Relaxed structures: NiPtCu12

In NiPtCu12, every Cu atom was replaced by Al, Ag or Ir. Each began in the structure of NiPtCu12, and the atoms and the lattice relaxed within its symmetry.

NiPtAl12 (P-1), relaxed in PBEsol:
{"group": "P-1", "cell": {"a": 4.809, "b": 5.658, "c": 8.667, "alpha": 71.12, "beta": 88.68, "gamma": 73.19}, "sites": [["Al", "2i", 0.1611, 0.0706, 0.7689], ["Al", "2i", 0.1648, 0.5826, 0.7656], ["Al", "2i", 0.2778, 0.1447, 0.071], ["Al", "2i", 0.2796, 0.6414, 0.0752], ["Al", "2i", 0.3912, 0.212, 0.3659], ["Al", "2i", 0.3915, 0.7254, 0.3657], ["Ni", "1b", 0, 0, 0.5], ["Pt", "1g", 0, 0.5, 0.5]]}

NiPtAl12 (P-1), relaxed in HSE06:
{"group": "P-1", "cell": {"a": 4.811, "b": 5.673, "c": 8.704, "alpha": 71.09, "beta": 88.62, "gamma": 73.15}, "sites": [["Al", "2i", 0.1628, 0.0702, 0.7687], ["Al", "2i", 0.1664, 0.5827, 0.7649], ["Al", "2i", 0.2774, 0.1442, 0.0718], ["Al", "2i", 0.2796, 0.6409, 0.0761], ["Al", "2i", 0.3886, 0.2125, 0.366], ["Al", "2i", 0.3895, 0.726, 0.3659], ["Ni", "1b", 0, 0, 0.5], ["Pt", "1g", 0, 0.5, 0.5]]}

NiPtAg12 (P-1), relaxed in PBEsol:
{"group": "P-1", "cell": {"a": 4.907, "b": 5.66, "c": 8.937, "alpha": 71.63, "beta": 89.92, "gamma": 73.34}, "sites": [["Ag", "2i", 0.1469, 0.5785, 0.776], ["Ag", "2i", 0.1472, 0.072, 0.7766], ["Ag", "2i", 0.2826, 0.6437, 0.0704], ["Ag", "2i", 0.2828, 0.1449, 0.0693], ["Ag", "2i", 0.416, 0.7183, 0.361], ["Ag", "2i", 0.4193, 0.2117, 0.362], ["Ni", "1b", 0, 0, 0.5], ["Pt", "1g", 0, 0.5, 0.5]]}

NiPtAg12 (P-1), relaxed in HSE06:
{"group": "P-1", "cell": {"a": 5.0, "b": 5.808, "c": 9.02, "alpha": 71.45, "beta": 89.4, "gamma": 73.41}, "sites": [["Ag", "2i", 0.148, 0.0728, 0.774], ["Ag", "2i", 0.1488, 0.5793, 0.774], ["Ag", "2i", 0.2813, 0.6443, 0.0698], ["Ag", "2i", 0.2821, 0.145, 0.069], ["Ag", "2i", 0.4144, 0.7179, 0.3623], ["Ag", "2i", 0.4147, 0.2118, 0.3627], ["Ni", "1b", 0, 0, 0.5], ["Pt", "1g", 0, 0.5, 0.5]]}

NiPtIr12 (P-1), relaxed in PBEsol:
{"group": "P-1", "cell": {"a": 4.672, "b": 5.41, "c": 8.526, "alpha": 71.5, "beta": 79.42, "gamma": 73.15}, "sites": [["Ir", "2i", 0.1421, 0.855, 0.2147], ["Ir", "2i", 0.1429, 0.3592, 0.2148], ["Ir", "2i", 0.2839, 0.2156, 0.9281], ["Ir", "2i", 0.2857, 0.7146, 0.927], ["Ir", "2i", 0.4276, 0.074, 0.6439], ["Ir", "2i", 0.4352, 0.5679, 0.6416], ["Ni", "1g", 0, 0.5, 0.5], ["Pt", "1b", 0, 0, 0.5]]}

NiPtIr12 (P-1), relaxed in HSE06:
{"group": "P-1", "cell": {"a": 4.663, "b": 5.414, "c": 8.509, "alpha": 71.46, "beta": 89.9, "gamma": 73.13}, "sites": [["Ir", "2i", 0.1416, 0.0704, 0.7843], ["Ir", "2i", 0.1441, 0.5732, 0.7858], ["Ir", "2i", 0.2836, 0.1432, 0.073], ["Ir", "2i", 0.2853, 0.6412, 0.0736], ["Ir", "2i", 0.4277, 0.7189, 0.3556], ["Ir", "2i", 0.4337, 0.2095, 0.3581], ["Ni", "1b", 0, 0, 0.5], ["Pt", "1g", 0, 0.5, 0.5]]}

NiPtIr12 (P-1), held on the lattice of NiPtCu12, relaxed in r2SCAN:
{"group": "P-1", "cell": {"a": 4.406, "b": 5.137, "c": 8.003, "alpha": 71.38, "beta": 89.52, "gamma": 73.18}, "sites": [["Ir", "2i", 0.1424, 0.0699, 0.7827], ["Ir", "2i", 0.1433, 0.5763, 0.7821], ["Ir", "2i", 0.284, 0.1444, 0.0705], ["Ir", "2i", 0.2854, 0.6416, 0.0728], ["Ir", "2i", 0.4232, 0.719, 0.3578], ["Ir", "2i", 0.4303, 0.2093, 0.3598], ["Ni", "1b", 0, 0, 0.5], ["Pt", "1g", 0, 0.5, 0.5]]}

NiPtIr12 (P-1), held on the lattice of NiPtCu12, relaxed in PBEsol:
{"group": "P-1", "cell": {"a": 4.39, "b": 5.115, "c": 7.972, "alpha": 71.38, "beta": 89.52, "gamma": 73.19}, "sites": [["Ir", "2i", 0.1426, 0.0699, 0.7828], ["Ir", "2i", 0.1432, 0.5763, 0.782], ["Ir", "2i", 0.2839, 0.1445, 0.0703], ["Ir", "2i", 0.2854, 0.6416, 0.0728], ["Ir", "2i", 0.4233, 0.7188, 0.3578], ["Ir", "2i", 0.4302, 0.2095, 0.3597], ["Ni", "1b", 0, 0, 0.5], ["Pt", "1g", 0, 0.5, 0.5]]}

NiPtIr12 (P-1), held on the lattice of NiPtCu12, relaxed in HSE06:
{"group": "P-1", "cell": {"a": 4.462, "b": 5.226, "c": 8.055, "alpha": 71.26, "beta": 89.27, "gamma": 73.22}, "sites": [["Ir", "2i", 0.142, 0.07, 0.7823], ["Ir", "2i", 0.1445, 0.5757, 0.7826], ["Ir", "2i", 0.2838, 0.1441, 0.0708], ["Ir", "2i", 0.2854, 0.6414, 0.0731], ["Ir", "2i", 0.4233, 0.7196, 0.3575], ["Ir", "2i", 0.4283, 0.2094, 0.3594], ["Ni", "1b", 0, 0, 0.5], ["Pt", "1g", 0, 0.5, 0.5]]}
